Relaxed structures: Li2Fe2PAs

Biaxial strain was applied to Li2Fe2PAs in the (110) plane. Positive strain is tensile. The atoms and the rest of the lattice relaxed, so that the only stress is the imposed one.

Li2Fe2PAs (P4mm), +1% biaxial strain in the (110) plane, relaxed in PBEsol (GPAW):
{"group": "Cmm2", "cell": {"a": 5.219, "b": 5.29, "c": 6.046}, "sites": [["As", "2a", 0, 0, 0.2794], ["Fe", "4c", 0.25, 0.25, 0.5102], ["Li", "2a", 0, 0, 0.8386], ["Li", "2b", 0, 0.5, 0.1569], ["P", "2b", 0, 0.5, 0.7048]]}

Li2Fe2PAs (P4mm), +2% biaxial strain in the (110) plane, relaxed in PBEsol (GPAW):
{"group": "Cmm2", "cell": {"a": 5.205, "b": 5.343, "c": 6.106}, "sites": [["As", "2a", 0, 0, 0.2818], ["Fe", "4c", 0.25, 0.25, 0.51], ["Li", "2a", 0, 0, 0.838], ["Li", "2b", 0, 0.5, 0.1582], ["P", "2b", 0, 0.5, 0.7019]]}

Li2Fe2PAs (P4mm), +3% biaxial strain in the (110) plane, relaxed in PBEsol (GPAW):
{"group": "Cmm2", "cell": {"a": 5.191, "b": 5.395, "c": 6.165}, "sites": [["As", "2a", 0, 0, 0.2841], ["Fe", "4c", 0.25, 0.25, 0.5098], ["Li", "2a", 0, 0, 0.8372], ["Li", "2b", 0, 0.5, 0.16], ["P", "2b", 0, 0.5, 0.699]]}

Li2Fe2PAs (P4mm), +3% biaxial strain in the (110) plane, other dimensions held, relaxed in PBEsol (GPAW) (doubtful):
{"group": "Cmm2", "cell": {"a": 5.238, "b": 5.395, "c": 6.165}, "sites": [["As", "2a", 0, 0, 0.2853], ["Fe", "4c", 0.25, 0.25, 0.5098], ["Li", "2a", 0, 0, 0.8367], ["Li", "2b", 0, 0.5, 0.1614], ["P", "2b", 0, 0.5, 0.6971]]}
